Computed properties of Zr4NbMo3N4 (P4mm)

Zr4NbMo3N4 was modelled from Ta4NbMo3N4 (P4mm; itself made from TaMoN by substitution) by replacing Ta by Zr.

How was it computed?
We optimised the atoms and lattice with plane-wave r2SCAN in VASP, keeping the symmetry. For comparison we relaxed it with PBEsol (VASP) and the machine-learned potential PET-OMAD-S.

Computing times, on virtual CPUs of a shared server
Method | k-points | One run
r2SCAN (VASP) | 11×11×2 | not given
r2SCAN (GPAW) | 11×11×2 | 15 min on 8 CPUs
PBEsol (VASP) | 11×11×2 | not given
MS2 (VASP) | 11×11×2 | not given
PET-OMAD-S | n/a | under 1 s on 1 CPU
One run is the wall time to compute the 12-atom cell from scratch, at fixed geometry with those k-points, plus any analysis of its bands, orbitals and charges, which differs between methods.

The density of states is a broadened average over interpolated bands, and can be 20% or more from the value at the Fermi level itself.

Where are the atoms?
Tetragonal, P4mm (No. 99), with a = 3.248 Å, c = 15.609 Å
N 1a (0, 0, 0.1803), 1b (1/2, 1/2, 0.3174), 1a (0, 0, 0.6839), 1b (1/2, 1/2, 0.8181)
Nb 1b (1/2, 1/2, 0.4607)
Mo 1a (0, 0, 0.0418), 1b (1/2, 1/2, 0.9578), 1a (0, 0, 0.5437)
Zr 1a (0, 0, 0.3229), 1b (1/2, 1/2, 0.1712), 1a (0, 0, 0.8290), 1b (1/2, 1/2, 0.6733)

What is known of its stability?
At 0 K, PET-OMAD-S finds no imaginary vibration in a supercell of 48 atoms.

What does the calculation predict?
Property | Method and value
Formation energy (eV/atom) | r2SCAN gives −1.309, PBEsol gives −1.286, PET-OMAD-S gives −1.283
Volume per atom (Å³) | r2SCAN gives 13.72, PBEsol gives 13.42, PET-OMAD-S gives 13.36
Bulk modulus (GPa) | PET-OMAD-S gives 228
Density of states within 0.4 eV of E_F (states/eV per atom) | r2SCAN gives 0.44, PBEsol gives 0.47

It has no band gap in r2SCAN, and the states at the Fermi level are mainly Mo d and Zr d.